Monoclinic La3Cu2Li4 from first principles

La3Cu2Li4 was built from La3Cu2Zn4 (C2/m) by replacing Zn by Li.

How was it computed?
r2SCAN: meta-GGA DFT, gave the structure
HSE06: hybrid DFT, relaxed for itself
PBEsol: plane-wave DFT, relaxed for itself

Computing times, on virtual CPUs of a shared AMD EPYC server
Method | k-points | One run
r2SCAN | 8×8×4 | 1.7 min on 1 CPU
PBEsol | 8×8×4 | 72 s on 1 CPU
r2SCAN+SOC | 8×8×4 | 2.2 min on 2 CPUs
HSE06 | 8×8×4 | 74 s on 8 CPUs
HSE12 | 8×8×4 | 64 s on 8 CPUs
One run is the wall time to compute the 9-atom cell from scratch, at fixed geometry with those k-points, plus any analysis of its bands, orbitals and charges, which differs between methods.

An atom moved by 0.8 Å as the cell relaxed, so its bonds may not be those that it was built with. The cell's proportions changed by 64% as it relaxed. HSE06 tends to make a metal's bands too wide and its moments too large, so a GGA is often nearer to measurement. The density of states is a broadened average over interpolated bands, and can be 20% or more from the value at the Fermi level itself.

Where are the atoms?
The crystal is monoclinic (C2/m). Its primitive cell in POSCAR format:
La3Cu2Li4
1.0
7.1803 -1.9389 -0.4311
7.1803 1.9389 -0.4311
-5.3025 0 8.369
Cu Li La
2 4 3
Direct
0.3955 0.3955 0.7255
0.6045 0.6045 0.2745
0.9857 0.9857 0.3144
0.0143 0.0143 0.6856
0.3307 0.3307 0.0363
0.6693 0.6693 0.9637
0 0 0
0.2997 0.2997 0.3745
0.7003 0.7003 0.6255

What is known of its stability?
At 0 K, PBEsol finds no imaginary vibration at the zone centre.

What does the calculation predict?
Property | Method and value
Formation energy (eV/atom) | r2SCAN gives 0.018, HSE06 gives 0.002, PBEsol gives 0.050
Volume per atom (Å³) | r2SCAN gives 24.91, HSE06 gives 25.11, PBEsol gives 23.82
Bulk modulus (GPa) | PBEsol gives 24
Density of states at E_F (states/eV per atom) | r2SCAN gives 0.72, HSE06 gives 0.60, PBEsol gives 0.82

It has no band gap in r2SCAN, and the states at the Fermi level are mainly La d. It has none in HSE06 or HSE12 either. The machine-learned potential PET-MAD-S 1.6 has no result, as it relaxes the crystal to another structure.